Relaxed structures: W2S3Se

Biaxial strain was applied to W2S3Se in the (0001) plane. Positive strain is tensile. Indices refer to the conventional cell of the ordered crystal (R3m). The atoms and the rest of the lattice relaxed, so that the only stress is the imposed one.

W2S3Se (R3m), relaxed in r2SCAN+D3(BJ):
{"group": "R3m", "cell": {"a": 3.2, "c": 75.411}, "sites": [["S", "3a", 0, 0, 0.0628], ["S", "3a", 0, 0, 0.1039], ["S", "3a", 0, 0, 0.3556], ["S", "3a", 0, 0, 0.5595], ["S", "3a", 0, 0, 0.8112], ["S", "3a", 0, 0, 0.8523], ["Se", "3a", 0, 0, 0.3126], ["Se", "3a", 0, 0, 0.6025], ["W", "3a", 0, 0, 0.0019], ["W", "3a", 0, 0, 0.2465], ["W", "3a", 0, 0, 0.4984], ["W", "3a", 0, 0, 0.75]]}

W2S3Se (R3m), relaxed in rVV10:
{"group": "R3m", "cell": {"a": 3.249, "c": 75.763}, "sites": [["S", "3a", 0, 0, 0.1476], ["S", "3a", 0, 0, 0.1891], ["S", "3a", 0, 0, 0.4409], ["S", "3a", 0, 0, 0.644], ["S", "3a", 0, 0, 0.8958], ["S", "3a", 0, 0, 0.9373], ["Se", "3a", 0, 0, 0.3973], ["Se", "3a", 0, 0, 0.6876], ["W", "3a", 0, 0, 0.2499], ["W", "3a", 0, 0, 0.5017], ["W", "3a", 0, 0, 0.7537], ["W", "3a", 0, 0, 0.9979]]}

W2S3Se (R3m), -1.2% biaxial strain in the (0001) plane, relaxed in r2SCAN+D3(BJ):
{"group": "R3m", "cell": {"a": 3.162, "c": 75.881}, "sites": [["S", "3a", 0, 0, 0.0628], ["S", "3a", 0, 0, 0.104], ["S", "3a", 0, 0, 0.3557], ["S", "3a", 0, 0, 0.5594], ["S", "3a", 0, 0, 0.8112], ["S", "3a", 0, 0, 0.8523], ["Se", "3a", 0, 0, 0.3125], ["Se", "3a", 0, 0, 0.6026], ["W", "3a", 0, 0, 0.0019], ["W", "3a", 0, 0, 0.2465], ["W", "3a", 0, 0, 0.4984], ["W", "3a", 0, 0, 0.75]]}

W2S3Se (R3m), -1.2% biaxial strain in the (0001) plane, relaxed in rVV10:
{"group": "R3m", "cell": {"a": 3.21, "c": 76.318}, "sites": [["S", "3a", 0, 0, 0.1475], ["S", "3a", 0, 0, 0.1891], ["S", "3a", 0, 0, 0.441], ["S", "3a", 0, 0, 0.6439], ["S", "3a", 0, 0, 0.8958], ["S", "3a", 0, 0, 0.9373], ["Se", "3a", 0, 0, 0.3973], ["Se", "3a", 0, 0, 0.6876], ["W", "3a", 0, 0, 0.2499], ["W", "3a", 0, 0, 0.5017], ["W", "3a", 0, 0, 0.7537], ["W", "3a", 0, 0, 0.9979]]}

W2S3Se (R3m), -2.4% biaxial strain in the (0001) plane, relaxed in r2SCAN+D3(BJ):
{"group": "R3m", "cell": {"a": 3.124, "c": 76.359}, "sites": [["S", "3a", 0, 0, 0.1476], ["S", "3a", 0, 0, 0.1889], ["S", "3a", 0, 0, 0.4406], ["S", "3a", 0, 0, 0.6443], ["S", "3a", 0, 0, 0.896], ["S", "3a", 0, 0, 0.9373], ["Se", "3a", 0, 0, 0.3974], ["Se", "3a", 0, 0, 0.6875], ["W", "3a", 0, 0, 0.25], ["W", "3a", 0, 0, 0.5016], ["W", "3a", 0, 0, 0.7535], ["W", "3a", 0, 0, 0.9981]]}

W2S3Se (R3m), -2.4% biaxial strain in the (0001) plane, relaxed in rVV10:
{"group": "R3m", "cell": {"a": 3.171, "c": 76.883}, "sites": [["S", "3a", 0, 0, 0.0626], ["S", "3a", 0, 0, 0.1042], ["S", "3a", 0, 0, 0.3561], ["S", "3a", 0, 0, 0.559], ["S", "3a", 0, 0, 0.8109], ["S", "3a", 0, 0, 0.8525], ["Se", "3a", 0, 0, 0.3123], ["Se", "3a", 0, 0, 0.6028], ["W", "3a", 0, 0, 0.0021], ["W", "3a", 0, 0, 0.2463], ["W", "3a", 0, 0, 0.4983], ["W", "3a", 0, 0, 0.7501]]}

W2S3Se (R3m), -3.6% biaxial strain in the (0001) plane, relaxed in r2SCAN+D3(BJ):
{"group": "R3m", "cell": {"a": 3.085, "c": 76.841}, "sites": [["S", "3a", 0, 0, 0.1476], ["S", "3a", 0, 0, 0.1889], ["S", "3a", 0, 0, 0.4407], ["S", "3a", 0, 0, 0.6442], ["S", "3a", 0, 0, 0.8959], ["S", "3a", 0, 0, 0.9373], ["Se", "3a", 0, 0, 0.3973], ["Se", "3a", 0, 0, 0.6876], ["W", "3a", 0, 0, 0.25], ["W", "3a", 0, 0, 0.5016], ["W", "3a", 0, 0, 0.7535], ["W", "3a", 0, 0, 0.9981]]}

W2S3Se (R3m), -3.6% biaxial strain in the (0001) plane, relaxed in rVV10:
{"group": "R3m", "cell": {"a": 3.132, "c": 77.459}, "sites": [["S", "3a", 0, 0, 0.0626], ["S", "3a", 0, 0, 0.1043], ["S", "3a", 0, 0, 0.3561], ["S", "3a", 0, 0, 0.559], ["S", "3a", 0, 0, 0.8108], ["S", "3a", 0, 0, 0.8525], ["Se", "3a", 0, 0, 0.3123], ["Se", "3a", 0, 0, 0.6028], ["W", "3a", 0, 0, 0.0021], ["W", "3a", 0, 0, 0.2464], ["W", "3a", 0, 0, 0.4983], ["W", "3a", 0, 0, 0.7501]]}

W2S3Se (R3m), -3.6% biaxial strain in the (0001) plane, other dimensions held, relaxed in r2SCAN+D3(BJ):
{"group": "R3m", "cell": {"a": 3.085, "c": 75.411}, "sites": [["S", "3a", 0, 0, 0.1472], ["S", "3a", 0, 0, 0.1893], ["S", "3a", 0, 0, 0.4411], ["S", "3a", 0, 0, 0.6438], ["S", "3a", 0, 0, 0.8956], ["S", "3a", 0, 0, 0.9376], ["Se", "3a", 0, 0, 0.3969], ["Se", "3a", 0, 0, 0.688], ["W", "3a", 0, 0, 0.2499], ["W", "3a", 0, 0, 0.5016], ["W", "3a", 0, 0, 0.7535], ["W", "3a", 0, 0, 0.9981]]}

W2S3Se (R3m), -3.6% biaxial strain in the (0001) plane, other dimensions held, relaxed in rVV10:
{"group": "R3m", "cell": {"a": 3.132, "c": 75.763}, "sites": [["S", "3a", 0, 0, 0.0622], ["S", "3a", 0, 0, 0.1047], ["S", "3a", 0, 0, 0.3565], ["S", "3a", 0, 0, 0.5585], ["S", "3a", 0, 0, 0.8104], ["S", "3a", 0, 0, 0.8529], ["Se", "3a", 0, 0, 0.3119], ["Se", "3a", 0, 0, 0.6032], ["W", "3a", 0, 0, 0.0021], ["W", "3a", 0, 0, 0.2463], ["W", "3a", 0, 0, 0.4983], ["W", "3a", 0, 0, 0.7501]]}
